Relaxed structures: LiTaO3

Films of LiTaO3 with (0001) faces were cut to different thicknesses. Each has the bulk's composition, and bare surfaces. The in-plane lattice was held at the bulk's, and all atoms relaxed.

LiTaO3 (R-3), relaxed in PBE (Quantum ESPRESSO):
{"group": "R-3", "cell": {"a": 5.246, "c": 14.45}, "sites": [["Li", "6c", 0, 0, 0.3591], ["O", "18f", 0.0151, 0.6354, 0.4232], ["Ta", "6c", 0, 0, 0.1483]]}

The (0001) surface of LiTaO3 (R-3), 4.8 Å film, relaxed in PBE (Quantum ESPRESSO):
10
Lattice="5.246 0 0 -2.623 4.5432 0 0 0 17.0748" pbc="T T F"
Li 0 3.029 6.97
O 3.555 0.134 7.46
O 0.962 1.398 7.46
O 3.352 3.011 7.46
Ta 0 0 8.393
Ta 2.623 1.514 8.681
O 1.661 0.117 9.615
O 4.314 1.38 9.615
O 1.894 3.046 9.615
Li 0 3.029 10.105

The (0001) surface of LiTaO3 (R-3), 9.7 Å film, relaxed in PBE (Quantum ESPRESSO):
20
Lattice="5.246 0 0 -2.623 4.5432 0 0 0 21.9" pbc="T T F"
Li 0 3.029 7.023
O 3.534 0.147 7.453
O 0.983 1.409 7.453
O 3.352 2.987 7.453
Ta 0 0 8.298
Ta 2.623 1.514 8.751
O 1.602 0.146 9.64
O 4.319 1.315 9.64
O 1.948 3.083 9.64
Li 0 3.029 10.57
Li 0 0 11.33
O 0.927 1.714 12.26
O -1.602 2.883 12.26
O 0.675 4.489 12.26
Ta 2.623 1.514 13.149
Ta 0 3.029 13.602
O 1.894 0.041 14.447
O 4.263 1.62 14.447
O 1.712 2.882 14.447
Li 0 0 14.877

The (0001) surface of LiTaO3 (R-3), 14.5 Å film, relaxed in PBE (Quantum ESPRESSO):
30
Lattice="5.246 0 0 -2.623 4.5432 0 0 0 26.7252" pbc="T T F"
Li 0 3.029 7.022
O 3.535 0.146 7.453
O 0.982 1.408 7.453
O 3.352 2.989 7.453
Ta 0 0 8.302
Ta 2.623 1.514 8.746
O 1.602 0.149 9.642
O 4.316 1.313 9.642
O 1.951 3.081 9.642
Li 0 3.029 10.59
Li 0 0 11.343
O 0.913 1.724 12.254
O -1.587 2.89 12.254
O 0.673 4.472 12.254
Ta 2.623 1.514 13.09
Ta 0 3.029 13.635
O 1.95 0.071 14.471
O 4.21 1.653 14.471
O 1.71 2.819 14.471
Li 0 0 15.382
Li 2.623 1.514 16.136
O 0.672 1.462 17.084
O -1.693 3.23 17.084
O 1.021 4.394 17.084
Ta 0 3.029 17.98
Ta 0 0 18.423
O -0.729 1.554 19.273
O 1.641 3.135 19.273
O -0.912 4.397 19.273
Li 2.623 1.514 19.703

The (0001) surface of LiTaO3 (R-3), 19.3 Å film, relaxed in PBE (Quantum ESPRESSO):
40
Lattice="5.246 0 0 -2.623 4.5432 0 0 0 31.5504" pbc="T T F"
Li 0 3.029 7.024
O 3.535 0.146 7.454
O 0.982 1.408 7.454
O 3.352 2.989 7.454
Ta 0 0 8.303
Ta 2.623 1.514 8.747
O 1.602 0.149 9.642
O 4.316 1.313 9.642
O 1.95 3.081 9.642
Li 0 3.029 10.588
Li 0 0 11.346
O 0.914 1.723 12.256
O -1.588 2.89 12.256
O 0.674 4.474 12.256
Ta 2.623 1.514 13.095
Ta 0 3.029 13.632
O 1.953 0.07 14.474
O 4.209 1.656 14.474
O 1.707 2.817 14.474
Li 0 0 15.405
Li 2.623 1.514 16.145
O 0.67 1.445 17.076
O -1.707 3.24 17.076
O 1.037 4.401 17.076
Ta 0 3.029 17.918
Ta 0 0 18.455
O -0.674 1.584 19.295
O 1.588 3.168 19.295
O -0.914 4.335 19.295
Li 2.623 1.514 20.205
Li 0 3.029 20.962
O 3.553 0.201 21.908
O 1.021 1.366 21.908
O 3.296 2.976 21.908
Ta 0 0 22.803
Ta 2.623 1.514 23.247
O 1.641 0.106 24.096
O 4.334 1.368 24.096
O 1.894 3.069 24.096
Li 0 3.029 24.527
